Relaxed structures: GaN

In GaN, a fraction x of the Ga atoms was replaced by In. Every composition used one cell of 8 atoms with 4 of these sites, and the atoms and the lattice relaxed.

GaN (F-43m), relaxed in N12 (VASP):
{"group": "F-43m", "cell": {"a": 4.478}, "sites": [["Ga", "4a", 0, 0, 0], ["N", "4d", 0.25, 0.25, 0.75]]}

InGa3N4 (P-43m), relaxed in LDA (GPAW):
{"group": "P-43m", "cell": {"a": 4.617}, "sites": [["Ga", "3c", 0, 0.5, 0.5], ["In", "1a", 0, 0, 0], ["N", "4e", 0.262, 0.262, 0.738]]}

InGaN2 (P-4m2), relaxed in N12 (VASP):
{"group": "P-4m2", "cell": {"a": 3.325, "c": 4.772}, "sites": [["Ga", "1c", 0.5, 0.5, 0.5], ["In", "1a", 0, 0, 0], ["N", "2g", 0, 0.5, 0.2798]]}

InGaN2 (P-4m2), relaxed in LDA (GPAW):
{"group": "P-4m2", "cell": {"a": 3.325, "c": 4.752}, "sites": [["Ga", "1c", 0.5, 0.5, 0.5], ["In", "1a", 0, 0, 0], ["N", "2g", 0, 0.5, 0.275]]}

In3GaN4 (P-43m), relaxed in LDA (GPAW):
{"group": "P-43m", "cell": {"a": 4.823}, "sites": [["Ga", "1b", 0.5, 0.5, 0.5], ["In", "3d", 0, 0, 0.5], ["N", "4e", 0.263, 0.263, 0.263]]}

InN (F-43m), relaxed in N12 (VASP):
{"group": "F-43m", "cell": {"a": 4.977}, "sites": [["In", "4a", 0, 0, 0], ["N", "4d", 0.25, 0.25, 0.75]]}
